Relaxed structures: Pt2SSe2Te

In Pt2SSe2Te, one Se atom in 8 (site 1 of 2) was replaced by N, P or As. All runs used one cell of 24 atoms, in which the atoms and the lattice relaxed.

N substituting for Se (site 1 of 2) in Pt2SSe2Te (Pm), 1 in 8, relaxed in PBE+D3(BJ):
24
Lattice="-4.9309 0 6.4572 4.9814 0 6.502 -4.9561 7.5034 -0.0224" pbc="T T T"
Te -1.381 3.712 2.13
Te -1.467 0 2.173
Se -3.713 5.667 3.159
Se -3.719 1.872 3.286
Pt 0.021 0 4.377
Pt 0.019 3.724 4.374
Pt -4.937 3.779 4.351
S -6.047 5.639 5.429
S -1.161 5.607 5.408
S -1.091 1.864 5.451
N -4.048 0 6.431
Se -3.507 3.681 6.443
Se 1.459 0 6.468
Se 1.45 3.822 6.465
Pt -4.911 1.761 7.402
Pt 0.046 5.743 7.424
Pt 0.113 1.893 7.523
Pt -4.843 5.61 7.5
Te -1.366 0 8.62
Te -1.355 3.791 8.609
Se -3.688 1.836 9.639
Se -3.694 5.632 9.766
Pt 0.001 0 10.97
S -1.135 1.896 11.887

P substituting for Se (site 1 of 2) in Pt2SSe2Te (Pm), 1 in 8, relaxed in PBE+D3(BJ):
24
Lattice="-4.8911 0 6.5528 4.8826 0 6.5538 -4.8869 7.5731 -0.0005" pbc="T T T"
Te -1.414 0 2.166
Te -1.439 3.797 2.177
Se 1.188 1.889 3.291
Se -3.699 5.684 3.291
Pt -0.042 0 4.427
Pt -4.909 3.784 4.428
Pt -0.022 3.789 4.429
S -1.156 1.899 5.483
S -6.043 5.674 5.483
S -1.1 5.708 5.49
Se 1.375 0 6.529
Se -3.499 3.779 6.549
Se 1.388 3.794 6.549
P -3.635 0 6.616
Pt -4.839 1.862 7.579
Pt 0.016 1.896 7.573
Pt -4.871 5.677 7.573
Pt 0.048 5.711 7.58
Te -1.489 0 8.619
Te -1.444 3.776 8.73
Se 1.184 1.894 9.833
Se -3.703 5.679 9.833
Pt 0.015 0 11.005
S -1.105 1.865 12.043

As substituting for Se (site 1 of 2) in Pt2SSe2Te (Pm), 1 in 8, relaxed in PBE+D3(BJ):
24
Lattice="-4.8836 0 6.5382 4.9441 0 6.5912 -4.9139 7.5907 -0.0265" pbc="T T T"
Te -1.391 0 2.162
Te -1.449 3.822 2.195
Se 1.192 1.903 3.293
Se -3.722 5.688 3.267
Pt -0.021 0 4.435
Pt -4.922 3.785 4.411
Pt -0.008 3.806 4.438
S -1.125 1.902 5.501
S -6.039 5.689 5.475
S -1.063 5.729 5.512
Se 1.412 0 6.539
Se -3.5 3.796 6.527
As -3.508 0 6.57
Se 1.414 3.795 6.554
Pt -4.839 1.899 7.579
Pt 0.054 1.899 7.587
Pt -4.86 5.692 7.561
Pt 0.075 5.691 7.605
Te -1.433 0 8.657
Te -1.419 3.769 8.76
Se 1.23 1.9 9.837
Se -3.684 5.691 9.81
Pt 0.054 0 10.991
S -1.032 1.862 12.076
